Trigonal CsICl6 from first principles

This crystal was modelled from CsIF6 (R-3) by replacing F by Cl.

How was it computed?
VASP relaxed the cell in HSE06, with PBE PAW potentials (Cl, I_GW, Cs_sv), a 520 eV cutoff, Gaussian smearing of 0.02 eV, 25% exact exchange screened at 0.2 1/Å, and energies, forces and stresses corrected to twice the k-points along each axis by r2SCAN's change. A copy was also relaxed with r2SCAN (VASP) and the machine-learned potential PET-MAD-S 1.6.

Computing times, on virtual CPUs of a shared Intel Xeon server
Method | k-points | One run
HSE06 (VASP) | 2×2×2 | not given
r2SCAN (VASP) | 4×4×4 | not given
rSCAN (GPAW) | 4×4×4 | 6.5 min on 2 CPUs
MS1 (VASP) | 4×4×4 | not given
DD-r2SCANH (VASP) | 3×3×3 | not given
HSE06+BSE (VASP) | 4×4×4 | not given
PET-MAD-S 1.6 | n/a | under 1 s on 1 CPU
One run is the wall time to compute the 8-atom cell from scratch, at fixed geometry with those k-points, plus any analysis of its bands, orbitals and charges, which differs between methods. One run of DD-r2SCANH (VASP) leaves out the run for its permittivity. Semilocal runs correct the energies, forces and stresses of HSE06 (VASP) for a coarse k-mesh, and a single run's time leaves them out. The time of a method with +BSE in its name includes its semilocal bands and screening, but not the run whose gap it borrows.

Spin-orbit coupling is left out of the properties listed below, though the crystal holds I. The formation energy's elemental references include the I2 molecule. Optical values are for the mean permittivity over polarisations, from direct transitions, broadened by 0.1 eV or more, and lack excitons, local fields and phonons. They have a k-mesh of their own (8×8×8), which can leave them a few per cent off. For HSE06 they come from its own bands, often on a coarser mesh. The onset of absorption is not the band gap. In tests on known crystals, it was typically 23% too low in PBEsol and 8% too low in r2SCAN, but 9% too high with the hybrid HSE06. In tests on transparent crystals, the index at 589 nm was typically 11% too high in PBEsol and 6% too high in r2SCAN, and 3 or 4% off with the hybrid HSE06. The HSE06 k-mesh is coarse, which can put its gap about 0.1 eV off.

Where are the atoms?
The crystal is trigonal, R-3 (No. 148, hexagonal axes), with a = 10.157 Å, c = 9.145 Å. Its sites are Cl 18f (0.2199, 0.1590, 0.341); I 3b (0, 0, 1/2); Cs 3a (0, 0, 0). I has 6 Cl at 2.47 Å.

What is known of its stability?
At 0 K, PET-MAD-S 1.6 finds no imaginary vibration in a supercell of 64 atoms.

What does the calculation predict?
Property | HSE06 | r2SCAN | PET-MAD-S 1.6
Band gap (eV) | 3.30 | 2.68 | n/a
Formation energy (eV/atom) | −0.628 | −0.813 | −0.825
Volume per atom (Å³) | 34.04 | 31.43 | 32.14
Onset of strong absorption (10 per μm), in eV | 3.33 | 2.72 | n/a
Reflectance at 589 nm (%) | 13.3 | 19.0 | n/a
Refractive index at 589 nm | 2.15 | 2.55 | n/a

In HSE06 the gap is indirect; the conduction edge is mainly I p and Cl p. LDA in the program Quantum ESPRESSO disagrees on the volume per atom, giving 27.01 Å³. The hybrid DD-r2SCANH in the program VASP disagrees on the onset of strong absorption (10 per μm), giving 4.46 eV. Excitons were added by the Bethe-Salpeter equation (HSE06+BSE, in VASP), on r2SCAN bands moved rigidly to the gap of HSE06. In tests, such excitons' binding energies lay 10 to 90% above those of published calculations. The ions are held still. In a polar crystal their screening weakens the real binding, at times severalfold if it is well under 1 eV. HSE06's gap is often 1 to 3 eV too narrow in a wide-gap crystal, and about 1 eV in a thin film, which puts the excitons too low by as much, and an index up to 15% too high. In HSE06+BSE, the lowest direct exciton's binding energy is 1.57 eV, the lowest bright exciton's energy is 2.24 eV and the onset of strong absorption is 2.15 eV. The binding energy counts from the smallest direct gap, and that exciton is dark or weak.